Computed properties of ScPdGa (Cmcm)

ScPdGa was modelled from ScPdZn (Cmcm) by replacing Zn by Ga.

Method
We optimised the atoms and lattice with plane-wave r2SCAN in our DFT code, keeping the symmetry. For comparison we relaxed it with PBEsol (our DFT code).

Computing times, on virtual CPUs of a shared AMD EPYC server
Method | k-points | One run
r2SCAN (our DFT code) | 10×10×7 | 57 s on 1 CPU
PBEsol (our DFT code) | 10×10×7 | 38 s on 1 CPU
OFR2 (VASP) | 10×10×7 | not given
SCAN (VASP) | 10×10×7 | not given
HSE06 (our DFT code) | 8×8×6 | 50 s on 6 CPUs
HSE12 (our DFT code) | 8×8×6 | 43 s on 6 CPUs
One run is the wall time to compute the 6-atom cell from scratch, at fixed geometry with those k-points, plus any analysis of its bands, orbitals and charges, which differs between methods.

The plasma energy is the unscreened one, from the bands' slopes on the Fermi surface, which was sampled on a fine grid of its own, and not on the k-mesh. It is not the plasmon's energy, which is shifted by transitions between bands. Among metals that have been measured, Drude fits to optical data mostly come within 10% of such values for simple and noble metals. They are up to about 40% lower for transition metals and their compounds, and lower still for strongly correlated ones. The mean over directions is a root mean square. The resistivity is only the part that phonons cause in a perfect, ordered crystal, by the Boltzmann equation with harmonic phonons and no thermal expansion. In tests, half of 74 compounds measured 1.1 to 2 times r2SCAN's value, or 1.2 to 2.1 times PBEsol's, in part from their defects. A quarter measured more, carbides often several times as much, and a few about a third less than was computed. The mean over directions is the inverse of the mean conductivity, and is near a polycrystal's value.

Structure
data_ScPdGa
_symmetry_space_group_name_H-M 'Cmcm'
_symmetry_Int_Tables_number 63
_cell_length_a 4.31
_cell_length_b 9.105
_cell_length_c 5.272
_cell_angle_alpha 90
_cell_angle_beta 90
_cell_angle_gamma 90
loop_
_atom_site_label
_atom_site_fract_x
_atom_site_fract_y
_atom_site_fract_z
Sc1 0 0.7028 0.25
Ga1 0 0 0
Pd1 0 0.4034 0.25

Properties
Property | Method and value
Formation energy (eV/atom) | r2SCAN gives −0.848, PBEsol gives −0.829
Volume per atom (Å³) | r2SCAN gives 17.24, PBEsol gives 16.89
Resistivity from phonons at 300 K (mean over directions), in μΩ cm | r2SCAN gives 30.3, PBEsol gives 31.3
Drude plasma energy (mean over directions), in eV | r2SCAN gives 3.73, PBEsol gives 3.67

It has no band gap in r2SCAN. It has none in HSE06 or HSE12 either.

Experiment
A sample of this composition has been made, with a cell that fits Pnma (quoted by Heletta et al., 2019).

Stability
At 0 K, r2SCAN finds no imaginary vibration in a supercell of 192 atoms.